Crystal record: Hg2Al3InSe8 (C2)

Hg2Al3InSe8 was modelled from HgIn2Se4 (I-4) by replacing 75% of the In by Al in an ordered pattern.

We optimised the atoms and lattice with plane-wave PBEsol in VASP, keeping the symmetry. We then ran the hybrid HSE06@PBE (GPAW) on the result. For comparison we relaxed it with the machine-learned potential PET-OMAD-S.

Computing times, on virtual CPUs of a shared server
Method | k-points | One run
PBEsol (VASP) | 4×4×3 | not given
HSE06@PBE (GPAW) | 2×2×2 | 78 s on 4 CPUs
PET-OMAD-S | n/a | 1 s on 1 CPU
One run is the wall time to compute the 14-atom cell from scratch, at fixed geometry with those k-points, plus any analysis of its bands, orbitals and charges, which differs between methods.

Spin-orbit coupling is left out of the properties listed below, though the crystal holds Hg.

{"space_group": "C2 (No. 5)", "abc_angstrom": [8.109, 11.045, 8.113], "angles": [90, 90, 90], "sites": [["Se", "4c", 0.0205, 0.1144, 0.7446], ["Se", "4c", 0.0187, 0.6118, 0.22], ["Se", "4c", 0.2776, 0.3811, 0.5196], ["Se", "4c", 0.2575, 0.8926, 0.0193], ["In", "2b", 0, 0.4981, 0.5], ["Al", "2a", 0, 0.0023, 0], ["Al", "4c", 0.2457, 0.7502, 0.2445], ["Hg", "4c", 0.2515, 0.2497, 0.2463]]}

Al has 4 Se at 2.40 to 2.42 Å; In has 4 Se at 2.60 Å; Hg has 4 Se at 2.66 to 2.67 Å.

Property | Method and value
Band gap (eV) | PBEsol gives 1.23, HSE06@PBE gives 2.14
Formation energy (eV/atom) | PBEsol gives −0.607, PET-OMAD-S gives −0.608
Volume per atom (Å³) | PBEsol gives 25.95, PET-OMAD-S gives 25.89
Bulk modulus (GPa) | PET-OMAD-S gives 33
Harmonic-mean electron mass (m_e) | PBEsol gives 0.136
Harmonic-mean hole mass (m_e) | PBEsol gives 0.30

In PBEsol the gap is direct in this ordered cell; the valence edge is mainly Se p; the conduction edge is mainly Se s, Se p and Hg s.

At 0 K, PET-OMAD-S finds no imaginary vibration in a supercell of 56 atoms.